Relaxed structures: Cd3Se2Te

Films of Cd3Se2Te with (010) faces were cut to different thicknesses. Each has the bulk's composition, and bare surfaces. Indices refer to the conventional cell of the ordered crystal (Imm2). On the cubic axes of the simpler crystal in which Se and Te aren't told apart, (010) is of the type {110}. The in-plane lattice was held at the bulk's, and all atoms relaxed.

The (010) surface of Cd3Se2Te (Imm2), 6.6 Å film, relaxed in HSE06:
6
Lattice="6.2716 0 0 0 4.4465 0 0 0 17.6" pbc="T T F"
Se 1.55 2.223 6.429
Cd 0.304 0 6.925
Te 4.511 0 8.8
Cd 2.756 2.223 8.8
Cd 0.304 0 10.675
Se 1.55 2.223 11.172

The (010) surface of Cd3Se2Te (Imm2), 6.6 Å film, relaxed in PBEsol:
6
Lattice="6.2017 0 0 0 4.402 0 0 0 17.6" pbc="T T F"
Se 1.546 2.201 6.429
Cd 0.314 0 6.98
Te 4.438 0 8.8
Cd 2.694 2.201 8.8
Cd 0.314 0 10.62
Se 1.546 2.201 11.171

The (010) surface of Cd3Se2Te (Imm2), 6.6 Å film, relaxed in r2SCAN:
6
Lattice="6.2571 0 0 0 4.4428 0 0 0 17.6" pbc="T T F"
Se 1.551 2.221 6.42
Cd 0.314 0 6.945
Te 4.49 0 8.8
Cd 2.729 2.221 8.8
Cd 0.314 0 10.655
Se 1.551 2.221 11.18

The (010) surface of Cd3Se2Te (Imm2), 19.8 Å film, relaxed in HSE06:
18
Lattice="6.2716 0 0 0 4.4465 0 0 0 30.7953" pbc="T T F"
Se 1.624 2.223 6.328
Cd 0.419 0 6.923
Cd 2.916 2.223 8.623
Te 4.636 0 8.784
Se 1.522 2.223 10.943
Cd 0.026 0 11.094
Cd 3.143 2.223 13.056
Se 4.637 0 13.163
Cd 6.086 0 15.398
Te 1.536 2.223 15.398
Se 4.637 0 17.633
Cd 3.143 2.223 17.739
Cd 0.026 0 19.701
Se 1.522 2.223 19.852
Te 4.636 0 22.011
Cd 2.916 2.223 22.172
Cd 0.419 0 23.872
Se 1.624 2.223 24.467

The (010) surface of Cd3Se2Te (Imm2), 19.8 Å film, relaxed in PBEsol:
18
Lattice="6.2017 0 0 0 4.402 0 0 0 30.7953" pbc="T T F"
Se 1.616 2.201 6.394
Cd 0.434 0 7.051
Cd 2.87 2.201 8.684
Te 4.574 0 8.866
Se 1.503 2.201 10.984
Cd 0.026 0 11.143
Cd 3.107 2.201 13.078
Se 4.582 0 13.189
Cd 6.017 0 15.398
Te 1.52 2.201 15.398
Se 4.582 0 17.607
Cd 3.107 2.201 17.718
Cd 0.026 0 19.652
Se 1.503 2.201 19.811
Te 4.574 0 21.929
Cd 2.87 2.201 22.112
Cd 0.434 0 23.744
Se 1.616 2.201 24.402

The (010) surface of Cd3Se2Te (Imm2), 19.8 Å film, relaxed in r2SCAN:
18
Lattice="6.2571 0 0 0 4.4428 0 0 0 30.7953" pbc="T T F"
Se 1.626 2.221 6.324
Cd 0.435 0 6.955
Cd 2.899 2.221 8.626
Te 4.621 0 8.797
Se 1.516 2.221 10.946
Cd 0.027 0 11.103
Cd 3.135 2.221 13.055
Se 4.623 0 13.166
Cd 6.068 0 15.398
Te 1.532 2.221 15.398
Se 4.623 0 17.63
Cd 3.135 2.221 17.74
Cd 0.027 0 19.692
Se 1.516 2.221 19.849
Te 4.621 0 21.998
Cd 2.899 2.221 22.169
Cd 0.435 0 23.84
Se 1.626 2.221 24.471
